ScInGaN3 (C2/c)

ScInGaN3 was modelled from ScInGaN3 (Imm2; itself made from ScN by substitution) by rearranging the Sc and Ga atoms into a pattern of space group C2/c.

Method
The DFT code relaxed the cell in PBE, with the DFT code's soft PAW datasets, plane waves to 420 eV, Gaussian smearing of 0.02 eV. That geometry also served for the hybrid PBEsol0. A copy was also relaxed with the machine-learned potential PET-OMat-S.

Computing times, on virtual CPUs of a shared Intel Xeon (Granite Rapids) server
Method | k-points | One run
PBE | 6×6×5 | 98 s on 1 CPU
r2SCAN+rVV10+SOC | 6×6×5 | 8.7 min on 2 CPUs
PBEsol0 | 3×3×3 | 2.5 min on 2 CPUs
PET-OMat-S | n/a | under 1 s on 1 CPU
One run is the wall time to compute the 12-atom cell from scratch, at fixed geometry with those k-points, plus any analysis of its bands, orbitals and charges, which differs between methods.

A machine-learned potential finds that this structure, once disturbed, distorts and gains at least 11 meV per atom. The PBEsol0 k-mesh misses a band edge, which was reached by a step of 0.32 eV along the PBE bands.

Structure
data_ScInGaN3
_symmetry_space_group_name_H-M 'C2/c'
_symmetry_Int_Tables_number 15
_cell_length_a 5.454
_cell_length_b 9.69
_cell_length_c 5.492
_cell_angle_alpha 90
_cell_angle_beta 107.88
_cell_angle_gamma 90
loop_
_atom_site_label
_atom_site_fract_x
_atom_site_fract_y
_atom_site_fract_z
N1 0.2403 0.5739 0.0053
N2 0.25 0.25 0
Sc1 0 0.0863 0.75
Ga1 0 0.5758 0.25
In1 0 0.2519 0.25

Properties
Band gap (eV): PBE gives 1.51, PBEsol0 gives 3.28
Formation energy (eV/atom): PBE gives −0.440, PET-OMat-S gives −0.514
Volume per atom (Å³): PBE gives 11.51, PET-OMat-S gives 11.54
Bulk modulus (GPa): PBE gives 181, PET-OMat-S gives 175

In PBE the gap is indirect; the valence edge is mainly N p; the conduction edge is mainly N s and Ga s.

Stability
At 0 K, PBE finds it unstable, with imaginary vibration at the zone centre (down to 192i cm⁻¹). In PBE another ordering, of space group C2/m, lies 6 meV/atom lower.